Tetragonal WNiCuAl from first principles

This crystal was derived from TiNiCuAl (P4mm; itself made from NiAl by substitution) by replacing Ti by W.

We optimised the atoms and lattice with plane-wave PBE in VASP, keeping the symmetry. For comparison we relaxed it with the machine-learned potential PET-OMat-S.

Computing times, on virtual CPUs of a shared server
Method | k-points | One run
PBE (VASP) | 13×13×6 | 97 s on 1 CPU
LAK (VASP) | 13×13×6 | 3.2 min on 2 CPUs
PET-OMat-S | n/a | under 1 s on 1 CPU
One run is the wall time to compute the 4-atom cell from scratch, at fixed geometry with those k-points, plus any analysis of its bands, orbitals and charges, which differs between methods.

The properties listed below are for a state with no moment on Ni. The plasma energy is the unscreened one, from the bands' slopes on the Fermi surface, which was sampled on a fine grid of its own, and not on the k-mesh. It is not the plasmon's energy, which is shifted by transitions between bands. Among metals that have been measured, Drude fits to optical data mostly come within 10% of such values for simple and noble metals. They are up to about 40% lower for transition metals and their compounds, and lower still for strongly correlated ones. The mean over directions is a root mean square. Spin-orbit coupling can matter with W: in tests on metals with 5d elements, it lowered the plasma energy by 5% typically and 17% at most. The product ρλ of resistivity and mean free path follows from the Fermi surface alone, which was sampled on a fine grid of its own, and not on the k-mesh. It assumes one mean free path λ for all electrons, and gives neither ρ nor λ by itself. The smaller it is, the less resistivity a thin film's or wire's surfaces add. As a guide to real films it is rough: among metals that have been measured, fits to resistivity against thickness match it for some, and are larger for most, at times tenfold. The mean over directions is a harmonic one, and can be far from the value in any one direction: here the values in the basal plane and along c differ by a factor of up to 1.8. Spin-orbit coupling can matter with W: in tests on W and Pt, it raised ρλ by 10 to 25%.

data_WNiCuAl
_symmetry_space_group_name_H-M 'P4mm'
_symmetry_Int_Tables_number 99
_cell_length_a 2.761
_cell_length_b 2.761
_cell_length_c 6.881
_cell_angle_alpha 90
_cell_angle_beta 90
_cell_angle_gamma 90
loop_
_atom_site_label
_atom_site_fract_x
_atom_site_fract_y
_atom_site_fract_z
Al1 0.5 0.5 0.2601
W1 0.5 0.5 0.7421
Ni1 0 0 0.4799
Cu1 0 0 0.018

Method | Formation energy (eV/atom) | Volume per atom (Å³) | Drude plasma energy (mean over directions), in eV | Resistivity times mean free path, ρλ (mean over directions), in 10⁻¹⁶ Ω m²
PBE | −0.122 | 13.11 | 5.15 | 10.47
PET-OMat-S | −0.134 | 13.00 | n/a | n/a

It has no band gap in PBE, and the states at the Fermi level are mainly Ni d and W d.

At 0 K, PBE finds no imaginary vibration at the zone centre.